Relaxed structures: MoRe

Films of MoRe with (10-10) faces were cut to different thicknesses. Each has the bulk's composition, and bare surfaces. Indices refer to the conventional cell of the ordered crystal (R-3m). On the cubic axes of the simpler crystal in which Re and Mo aren't told apart, (10-10) is of the type {211}. The in-plane lattice was held at the bulk's, and all atoms relaxed.

The (10-10) surface of MoRe (R-3m), 4.0 Å film, relaxed in PBE (VASP):
10
Lattice="13.7214 0 0 0 2.7936 0 0 0 16.223" pbc="T T F"
Mo 4.696 1.397 6.744
Re 11.549 1.397 6.773
Mo 9.164 0 7.295
Re 2.402 0 7.364
Mo 0 1.397 8.112
Re 6.861 1.397 8.112
Mo 4.557 0 8.928
Re 11.32 0 8.859
Re 2.172 1.397 9.45
Mo 9.026 1.397 9.479

The (10-10) surface of MoRe (R-3m), 4.8 Å film, relaxed in PBE (VASP):
12
Lattice="13.7214 0 0 0 2.7936 0 0 0 17.0288" pbc="T T F"
Mo 4.689 1.397 6.797
Re 11.52 1.397 6.764
Mo 9.16 0 7.411
Re 2.487 0 7.462
Mo 0.06 1.397 7.815
Re 6.868 1.397 8.066
Re 11.427 0 8.963
Mo 4.514 0 9.213
Re 2.087 1.397 9.567
Mo 9.135 1.397 9.618
Mo 13.606 0 10.231
Re 6.776 0 10.265

The (10-10) surface of MoRe (R-3m), 5.6 Å film, relaxed in PBE (VASP):
14
Lattice="13.7214 0 0 0 2.7936 0 0 0 17.8345" pbc="T T F"
Mo 4.004 1.397 6.671
Re 11.001 1.397 6.734
Mo 8.905 0 7.718
Re 6.586 1.397 7.745
Mo 13.483 1.397 7.694
Re 2.07 0 7.864
Mo 4.574 0 8.917
Re 11.434 0 8.917
Re 7.078 0 9.97
Mo 0.242 0 10.117
Re 2.561 1.397 10.089
Mo 9.386 1.397 10.141
Re 11.868 1.397 11.101
Mo 5.144 1.397 11.164

The (10-10) surface of MoRe (R-3m), 6.4 Å film, relaxed in PBE (VASP):
16
Lattice="13.7214 0 0 0 2.7936 0 0 0 18.6403" pbc="T T F"
Mo 4.737 1.397 6.657
Re 11.383 1.397 6.805
Mo 9.071 0 7.328
Re 2.472 0 7.388
Mo 0.076 1.397 7.952
Re 6.831 1.397 8.148
Mo 4.481 0 9.022
Re 11.596 0 8.973
Mo 9.24 1.397 9.619
Re 2.125 1.397 9.668
Re 6.89 0 10.493
Mo 13.646 0 10.688
Mo 4.65 1.397 11.312
Re 11.25 1.397 11.253
Re 2.338 0 11.835
Mo 8.984 0 11.984
